Computed properties of K2HgSnI6 (P4/mmm)

This crystal was modelled from K2PbSnCl6 (P4/mmm; itself made from CsPbI3 by substitution) by replacing Pb by Hg, then replacing Cl by I.

Method
We optimised the atoms and lattice with plane-wave PBE in VASP, keeping the symmetry. For comparison we relaxed it with the machine-learned potential MACE-MPA-0.

Computing times, on virtual CPUs of a shared server
Method | k-points | One run
PBE (VASP) | 6×6×3 | 5.1 min on 1 CPU
MS2 (VASP) | 6×6×3 | 8.9 min on 2 CPUs
MACE-MPA-0 | n/a | under 1 s on 1 CPU
One run is the wall time to compute the 10-atom cell from scratch, at fixed geometry with those k-points, plus any analysis of its bands, orbitals and charges, which differs between methods.

A machine-learned potential finds that this structure, once disturbed, distorts and gains at least 73 meV per atom. The density of states is a broadened average over interpolated bands, and can be 20% or more from the value at the Fermi level itself. The formation energy's elemental references include the I2 molecule.

Structure
Tetragonal, P4/mmm (No. 123), with a = 6.100 Å, c = 12.378 Å
I 2f (0, 1/2, 0), 2g (0, 0, 0.2485), 2e (0, 1/2, 1/2)
K 2h (1/2, 1/2, 0.2888)
Sn 1a (0, 0, 0)
Hg 1b (0, 0, 1/2)

Properties
Property | Method and value
Formation energy (eV/atom) | PBE gives −0.876, MACE-MPA-0 gives −0.913
Volume per atom (Å³) | PBE gives 46.05, MACE-MPA-0 gives 45.98
Density of states at E_F (states/eV per atom) | PBE gives 0.15

It has no band gap in PBE, and the states at the Fermi level are mainly I p and Sn s.

Stability
At 0 K, MACE-MPA-0 finds it unstable, with imaginary vibration at the zone centre (down to 39i cm⁻¹).